Relaxed structures from a DFT study of Si on O's site in SrTiO3 (Pm-3m)

They can include metastable forms and reference structures, such as a clean host or a free molecule. Learned potentials proposed many of the starting structures, and made any amorphous part.

A periodic cell (O35SiSr12Ti12), relaxed in DD-RSH-CAM:
60
Lattice="3.9067 7.8133 3.9067 3.9067 3.9067 -7.8133 -3.9067 7.8133 -3.9067" pbc="T T T"
O -0.042 9.92 -9.626
O 2.042 9.772 -7.811
Sr 3.915 11.705 -7.797
O 1.959 13.696 -7.754
Sr 3.925 15.628 -7.792
Sr 0.096 11.571 -7.605
Ti 1.529 5.849 -6.133
O 1.665 7.824 -5.983
O 3.91 13.681 -6.043
O -1.951 7.865 -5.852
Ti 1.959 9.657 -5.881
O 5.811 11.721 -5.869
Ti 1.994 13.675 -5.893
O 5.833 15.619 -5.878
O 3.906 9.606 -5.793
Ti -1.971 9.761 -5.817
O -0.028 9.824 -5.845
O 1.998 11.71 -5.844
O 1.978 15.648 -5.822
O 0.044 13.653 -5.687
Si 3.713 5.869 -5.564
O -0.179 5.871 -5.366
O 2.579 5.853 -4.262
Sr 3.839 11.591 -4.054
O 5.481 13.673 -4.007
Sr 3.841 15.757 -4.041
Sr 0.018 7.864 -3.884
O 1.935 9.735 -3.914
O 5.953 9.746 -3.918
Sr 0.069 11.707 -3.912
O 2.175 13.679 -3.854
O -1.949 9.79 -3.847
Sr 4.003 7.949 -3.693
O 0.08 5.777 -2.187
O 5.567 11.706 -2.083
O 0.015 13.799 -2.108
O 1.978 3.928 -1.981
Ti -1.914 5.925 -2.033
O -1.702 7.737 -1.952
O 1.99 7.748 -2.03
O 3.906 9.723 -1.988
Ti 1.975 9.775 -1.957
O 1.929 11.72 -1.962
O -1.662 11.803 -1.975
Ti 1.929 13.675 -1.975
Ti -1.818 9.767 -1.935
Ti 5.864 9.868 -1.915
O -0.027 1.966 -1.817
Ti 2 5.856 -1.84
O 0.122 9.725 -1.823
Sr -0.032 3.965 -0.085
O 1.826 5.867 -0.042
Sr 3.946 7.842 0.01
O 2.093 9.732 -0.014
O 5.779 9.812 0.025
Sr 3.881 11.663 0.03
O 1.664 13.681 0.04
Ti 1.91 9.757 1.879
Ti 2.006 5.792 1.988
Sr 3.876 7.759 3.838

A periodic cell (O35SiSr12Ti12, charge -1, net moment 1 μB), relaxed in DD-RSH-CAM:
60
Lattice="3.9067 7.8133 3.9067 3.9067 3.9067 -7.8133 -3.9067 7.8133 -3.9067" pbc="T T T"
O 1.928 7.807 -9.73
O -0.041 9.902 -9.618
O 2.038 9.781 -7.798
O 1.949 13.711 -7.776
Sr 3.936 15.637 -7.78
Sr 0.025 11.677 -7.741
Ti 1.63 5.829 -5.983
Si 3.903 5.912 -5.959
O -0.008 9.891 -6.001
Ti 1.991 13.671 -5.958
O 3.932 13.69 -6.023
O 1.629 7.861 -5.886
Ti 1.887 9.68 -5.899
Ti -1.964 9.765 -5.855
O -1.928 7.859 -5.839
O 3.921 9.594 -5.778
O 2.021 11.729 -5.847
O 5.813 11.722 -5.82
O 0.028 13.644 -5.791
O 1.972 15.631 -5.813
O -0.19 5.851 -5.515
Sr 3.861 11.626 -4.022
Sr 0.057 11.779 -4.015
Sr 3.844 15.704 -3.992
O 1.964 5.845 -3.865
Sr 0.02 7.768 -3.91
O 5.947 9.732 -3.89
O -1.581 9.773 -3.892
O 1.861 9.76 -3.889
O 2.1 13.67 -3.87
O 5.494 13.662 -3.9
Sr 3.938 7.878 -3.796
O 0.017 13.81 -2.077
O 0 5.802 -2.045
Ti -1.949 5.942 -2
Ti 1.964 5.864 -2.046
O 3.898 9.688 -2.039
Ti -1.646 9.797 -2.039
Ti 2.001 9.77 -1.958
Ti 5.837 9.827 -1.964
O 5.557 11.667 -1.98
O -1.578 11.773 -1.97
Ti 1.908 13.663 -2.013
O 1.94 3.91 -1.91
O -1.713 7.768 -1.942
O 2 7.78 -1.944
O 1.917 11.711 -1.944
O 0.012 1.957 -1.682
O 0.196 9.684 -1.615
Sr -0.024 4.081 -0.177
Sr -0.049 15.487 -0.144
O 1.866 5.874 0.02
Sr 0.03 7.766 0.018
Sr 3.914 7.803 -0.041
O 5.722 9.787 0.039
Sr 3.88 11.712 0.032
O 2.208 9.761 0.065
O 1.727 13.667 0.057
Ti 1.966 5.786 1.893
Ti 1.931 9.763 1.928

A periodic cell (O35SiSr12Ti12, charge -2), relaxed in DD-RSH-CAM:
60
Lattice="3.9067 7.8133 3.9067 3.9067 3.9067 -7.8133 -3.9067 7.8133 -3.9067" pbc="T T T"
O 1.957 7.803 -9.759
O -0.038 9.856 -9.623
O 2.044 9.764 -7.808
Sr 0.018 11.713 -7.774
Sr 3.928 11.68 -7.781
O 2.032 13.723 -7.762
Sr 3.94 15.634 -7.776
O 0.005 9.917 -6.057
Ti 1.689 5.849 -5.955
Si 3.905 5.948 -5.981
Ti 2.007 13.673 -5.952
O 3.935 13.718 -6.015
O -1.898 7.854 -5.865
O 1.612 7.862 -5.87
Ti 1.882 9.691 -5.877
O 2.053 11.725 -5.863
O 3.925 9.578 -5.786
Ti -1.94 9.768 -5.8
O 5.787 11.718 -5.815
O 0.021 13.605 -5.841
Ti 5.826 13.676 -5.825
O 1.939 15.624 -5.801
O -0.193 5.803 -5.572
O -1.5 9.761 -3.951
Sr 3.858 11.636 -3.98
Sr 0.068 11.777 -4.002
Sr 3.836 15.703 -3.965
Sr -0.021 3.899 -3.865
Sr 0.018 7.757 -3.882
O 5.955 9.708 -3.906
O 1.86 9.773 -3.916
O 2.078 13.651 -3.88
O 5.472 13.677 -3.939
O 1.864 5.817 -3.838
Sr 3.937 7.866 -3.79
O 3.901 9.735 -2.065
O 0.007 13.836 -2.078
Ti -1.952 5.946 -1.976
O -0.017 5.85 -2.012
Ti 1.958 5.861 -2.032
O 2.047 7.776 -1.962
Ti -1.701 9.817 -2.018
O 5.621 11.665 -2.002
O -1.56 11.769 -1.989
Ti 1.914 13.663 -1.997
O 1.909 3.906 -1.904
O -1.791 7.77 -1.935
Ti 1.988 9.762 -1.915
Ti 5.828 9.826 -1.932
O 1.864 11.705 -1.937
O 0.015 1.929 -1.684
O 0.191 9.614 -1.68
Sr -0.022 4.084 -0.174
Sr -0.055 15.496 -0.109
O 1.876 5.885 0.016
Sr 3.918 7.814 -0.017
O 2.197 9.746 0.037
O 5.709 9.795 0.014
O 1.743 13.678 0.044
Ti 1.966 5.796 1.913

A periodic cell (O35SiSr12Ti12, charge +1, net moment 1 μB), relaxed in DD-RSH-CAM:
60
Lattice="3.9067 7.8133 3.9067 3.9067 3.9067 -7.8133 -3.9067 7.8133 -3.9067" pbc="T T T"
O 1.883 15.478 -9.753
O 0.022 9.801 -9.638
O 2.051 9.746 -7.772
O 1.875 13.671 -7.763
Sr 0.147 11.438 -7.48
Ti 1.458 6.134 -6.223
O 3.901 13.757 -6.077
O 2.26 4.165 -5.919
O 1.708 7.881 -5.867
O 5.801 11.806 -5.881
Ti 1.972 13.649 -5.865
Ti 2.011 9.745 -5.834
O 3.875 9.674 -5.76
Ti -1.98 9.751 -5.82
O -0.031 9.805 -5.756
O 2.029 11.719 -5.824
O 1.932 15.706 -5.822
O 0.094 13.644 -5.631
O -0.155 5.684 -5.455
Si 3.369 5.383 -5.412
O 5.56 13.822 -4.059
Sr 3.797 15.782 -4.071
O 2.557 5.768 -3.985
Sr 3.88 11.655 -4.008
O 1.939 2.021 -3.879
Sr -0.048 7.866 -3.869
O 1.967 9.778 -3.896
Sr -0.021 11.698 -3.885
O 2.208 13.684 -3.881
Sr 0.037 3.85 -3.84
Sr 4 7.928 -3.784
O -2.03 9.682 -3.843
O 5.959 9.819 -3.822
O 0.102 5.852 -2.2
O -0.01 13.693 -2.106
O -1.903 3.948 -2.043
Ti -1.943 5.881 -2.041
O 2.083 7.814 -2.031
Ti 2.002 9.806 -1.981
Ti 5.917 9.78 -1.971
O 3.975 9.951 -2.006
O 1.829 11.709 -1.993
Ti 1.919 13.656 -1.991
O 1.967 15.624 -1.997
O -0.014 1.949 -1.891
O 1.969 3.891 -1.922
Ti 2.007 5.861 -1.917
O -1.784 7.747 -1.91
Ti -1.844 9.725 -1.901
O 0.044 9.699 -1.893
Sr -0.001 15.558 -0.182
Sr 0.019 3.94 -0.097
O 1.831 5.866 -0.107
O 2.068 9.769 -0.067
Sr 0.033 7.78 -0.036
Sr 3.919 7.828 -0.012
Sr 0.011 11.741 -0.031
O 1.715 13.732 0.008
Ti 1.907 9.766 1.825
Ti 1.946 5.843 1.932
